Relaxed structures: Hf3Ge2

In Hf3Ge2, one Ge atom in 12 was replaced by Cr, Mo or Pd. All runs used one cell of 30 atoms, in which the atoms and the lattice relaxed.

Cr substituting for Ge in Hf3Ge2 (P4/mbm), 1 in 12, relaxed in r2SCAN:
{"group": "Amm2", "cell": {"a": 11.103, "b": 10.044, "c": 10.086}, "sites": [["Cr", "2a", 0, 0, 0.878], ["Ge", "2a", 0, 0, 0.1301], ["Ge", "4c", 0.3344, 0, 0.1306], ["Ge", "4c", 0.3351, 0, 0.8679], ["Ge", "4d", 0, 0.1288, 0.4967], ["Ge", "8f", 0.3321, 0.1307, 0.5006], ["Hf", "2b", 0.5, 0, 0.3314], ["Hf", "2b", 0.5, 0, 0.6677], ["Hf", "4c", 0.1607, 0, 0.6769], ["Hf", "4c", 0.1678, 0, 0.3292], ["Hf", "4d", 0, 0.2435, 0.7502], ["Hf", "4e", 0.5, 0.171, 0.9997], ["Hf", "8f", 0.1658, 0.1669, 0.9973], ["Hf", "8f", 0.3368, 0.2491, 0.2496]]}

Cr substituting for Ge in Hf3Ge2 (P4/mbm), 1 in 12, relaxed in PBEsol:
{"group": "Amm2", "cell": {"a": 10.985, "b": 9.985, "c": 10.028}, "sites": [["Cr", "2a", 0, 0, 0.8786], ["Ge", "2a", 0, 0, 0.1297], ["Ge", "4c", 0.3344, 0, 0.1303], ["Ge", "4c", 0.3356, 0, 0.8684], ["Ge", "4d", 0, 0.1288, 0.4968], ["Ge", "8f", 0.3319, 0.1303, 0.5007], ["Hf", "2b", 0.5, 0, 0.331], ["Hf", "2b", 0.5, 0, 0.668], ["Hf", "4c", 0.161, 0, 0.6773], ["Hf", "4c", 0.1676, 0, 0.3287], ["Hf", "4d", 0, 0.2436, 0.75], ["Hf", "4e", 0.5, 0.1718, 0.9999], ["Hf", "8f", 0.1658, 0.1669, 0.997], ["Hf", "8f", 0.3362, 0.2491, 0.2497]]}

Mo substituting for Ge in Hf3Ge2 (P4/mbm), 1 in 12, relaxed in r2SCAN:
{"group": "Amm2", "cell": {"a": 11.109, "b": 10.076, "c": 10.142}, "sites": [["Ge", "2a", 0, 0, 0.1359], ["Ge", "4c", 0.3337, 0, 0.8674], ["Ge", "4c", 0.3351, 0, 0.1315], ["Ge", "4d", 0, 0.1297, 0.4947], ["Ge", "8f", 0.3342, 0.1311, 0.5001], ["Hf", "2b", 0.5, 0, 0.3314], ["Hf", "2b", 0.5, 0, 0.6683], ["Hf", "4c", 0.1639, 0, 0.67], ["Hf", "4c", 0.1693, 0, 0.3307], ["Hf", "4d", 0, 0.2451, 0.7477], ["Hf", "4e", 0.5, 0.1693, 0.9995], ["Hf", "8f", 0.1682, 0.1688, 0.0016], ["Hf", "8f", 0.3376, 0.2494, 0.2495], ["Mo", "2a", 0, 0, 0.877]]}

Mo substituting for Ge in Hf3Ge2 (P4/mbm), 1 in 12, relaxed in PBEsol:
{"group": "Amm2", "cell": {"a": 10.993, "b": 10.017, "c": 10.084}, "sites": [["Ge", "2a", 0, 0, 0.1354], ["Ge", "4c", 0.3341, 0, 0.8681], ["Ge", "4c", 0.3351, 0, 0.1313], ["Ge", "4d", 0, 0.1296, 0.4948], ["Ge", "8f", 0.3341, 0.1307, 0.5], ["Hf", "2b", 0.5, 0, 0.3308], ["Hf", "2b", 0.5, 0, 0.6689], ["Hf", "4c", 0.1646, 0, 0.6703], ["Hf", "4c", 0.1691, 0, 0.3303], ["Hf", "4d", 0, 0.2449, 0.7475], ["Hf", "4e", 0.5, 0.1699, 0.9997], ["Hf", "8f", 0.168, 0.1689, 0.0016], ["Hf", "8f", 0.3369, 0.2495, 0.2496], ["Mo", "2a", 0, 0, 0.8766]]}

Pd substituting for Ge in Hf3Ge2 (P4/mbm), 1 in 12, relaxed in r2SCAN:
{"group": "Amm2", "cell": {"a": 11.1, "b": 10.094, "c": 10.081}, "sites": [["Ge", "2a", 0, 0, 0.128], ["Ge", "4c", 0.3314, 0, 0.8695], ["Ge", "4c", 0.3338, 0, 0.1305], ["Ge", "4d", 0, 0.1306, 0.4992], ["Ge", "8f", 0.3346, 0.1301, 0.4998], ["Hf", "2b", 0.5, 0, 0.3299], ["Hf", "2b", 0.5, 0, 0.6711], ["Hf", "4c", 0.1664, 0, 0.6679], ["Hf", "4c", 0.1671, 0, 0.3281], ["Hf", "4d", 0, 0.2482, 0.7509], ["Hf", "4e", 0.5, 0.1693, 0.0001], ["Hf", "8f", 0.1682, 0.1725, 0.0026], ["Hf", "8f", 0.3353, 0.2498, 0.2495], ["Pd", "2a", 0, 0, 0.8711]]}

Pd substituting for Ge in Hf3Ge2 (P4/mbm), 1 in 12, relaxed in PBEsol:
{"group": "Amm2", "cell": {"a": 10.988, "b": 10.031, "c": 10.021}, "sites": [["Ge", "2a", 0, 0, 0.1275], ["Ge", "4c", 0.3316, 0, 0.87], ["Ge", "4c", 0.3337, 0, 0.1301], ["Ge", "4d", 0, 0.13, 0.4991], ["Ge", "8f", 0.3347, 0.1296, 0.4997], ["Hf", "2b", 0.5, 0, 0.329], ["Hf", "2b", 0.5, 0, 0.6717], ["Hf", "4c", 0.1668, 0, 0.6687], ["Hf", "4c", 0.167, 0, 0.3275], ["Hf", "4d", 0, 0.2479, 0.7508], ["Hf", "4e", 0.5, 0.1699, 0.0001], ["Hf", "8f", 0.1683, 0.1728, 0.0027], ["Hf", "8f", 0.3349, 0.2499, 0.2495], ["Pd", "2a", 0, 0, 0.8715]]}
